Crystal record: Ti6GaSn (Pmm2)

This crystal was built from Ti3In (Pmmn) by making a 1 + 1 superlattice of In and Sn (010) planes ({11-20} on the underlying hexagonal axes), then replacing In by Ga.

Structure relaxed by r2SCAN in the program VASP. Relaxed separately: PBEsol (VASP) and the machine-learned potential PET-OMAD-S.

Computing times, on virtual CPUs of a shared Intel Xeon server
Method | k-points | One run
r2SCAN (VASP) | 8×7×7 | not given
r2SCAN (GPAW) | 8×7×7 | 3.4 min on 8 CPUs
PBEsol (VASP) | 8×7×7 | not given
OFR2 (VASP) | 8×7×7 | not given
PET-OMAD-S | n/a | under 1 s on 1 CPU
One run is the wall time to compute the 8-atom cell from scratch, at fixed geometry with those k-points, plus any analysis of its bands, orbitals and charges, which differs between methods.

The density of states is a broadened average over interpolated bands, and can be 20% or more from the value at the Fermi level itself.

The crystal is orthorhombic (Pmm2). Its primitive cell in extended XYZ format, in Å:
8
Lattice="0 -4.6961 0 -5.2043 0 0 0 0 -5.5956" pbc="T T T"
Ti -4.51 -2.348 -2.798
Ti -0.754 0 0
Ti -1.827 -2.348 -4.153
Ti -3.345 0 -4.178
Ti -1.827 -2.348 -1.443
Ti -3.345 0 -1.418
Sn -4.362 -2.348 0
Ga -0.846 0 -2.798

Method | Formation energy (eV/atom) | Volume per atom (Å³) | Density of states at E_F (states/eV per atom)
r2SCAN | −0.326 | 17.09 | 0.87
PBEsol | −0.335 | 16.60 | 0.94
PET-OMAD-S | −0.330 | 16.61 | n/a

It has no band gap in r2SCAN, and the states at the Fermi level are mainly Ti d.

At 0 K, PET-OMAD-S finds almost no stiffness against one strain.